CaAuF6 (R-3)

CaAuF6 was built from CaCuF6 (R-3) by replacing Cu by Au.

Method
Our DFT code relaxed the cell in r2SCAN, with our DFT code's soft PAW datasets, plane waves to 500 eV, Gaussian smearing of 0.1 eV. A copy was also relaxed with the hybrid HSE06 (our DFT code), PBEsol (our DFT code) and the machine-learned potential SevenNet-l3i5.

Computing times, on virtual CPUs of a shared AMD EPYC server
Method | k-points | One run
r2SCAN (our DFT code) | 9×9×9 | 63 s on 1 CPU
PBEsol (our DFT code) | 9×9×9 | 43 s on 1 CPU
TM (VASP) | 9×9×9 | not given
r2SCAN (our DFT code, second run) | 9×9×9 | 36 s on 1 CPU
HSE06 (our DFT code) | 7×7×7 | 34 s on 6 CPUs
SevenNet-l3i5 | n/a | under 1 s on 1 CPU
One run is the wall time to compute the 8-atom cell from scratch, at fixed geometry with those k-points, plus any analysis of its bands, orbitals and charges, which differs between methods.

A machine-learned potential finds that this structure, once disturbed, distorts and gains at least 16 meV per atom. Relaxed with PBEsol (VASP) in place of PBEsol (our DFT code), this cell has proportions that differ by 3%, so its geometry is uncertain. HSE06 tends to make a metal's bands too wide and its moments too large, so a GGA is often nearer to measurement. The density of states is a broadened average over interpolated bands, and can be 20% or more from the value at the Fermi level itself. A review of the runs doubts the density of states, as the average over energy may be far from the value at the Fermi level itself, and can even change the other way.

Structure
Trigonal, R-3 (No. 148, hexagonal axes), with a = 5.225 Å, c = 15.195 Å
F 18f (0.0239, 0.3603, 0.0882)
Ca 3a (0, 0, 0)
Au 3b (0, 0, 1/2)

Properties
Property | r2SCAN | HSE06 | PBEsol | SevenNet-l3i5
Formation energy (eV/atom) | −2.163 | −1.943 | −1.999 | −2.128
Volume per atom (Å³) | 14.97 | 17.14 | 15.72 | 16.10
Bulk modulus (GPa) | n/a | n/a | n/a | 21
Density of states at E_F (states/eV per atom) | 1.25 | 1.13 | 1.22 | n/a
Highest phonon at Γ (cm⁻¹) | 554 | 582 | 552 | 543

It has no band gap in r2SCAN, and the states at the Fermi level are mainly F p and Au d. It has none in HSE06 either. In VASP, PBEsol gives a volume per atom of 15.19 Å³ (while in our DFT code it gives 15.72 Å³).

Stability
At 0 K, r2SCAN finds it unstable, with imaginary vibration at the zone centre (down to 392i cm⁻¹).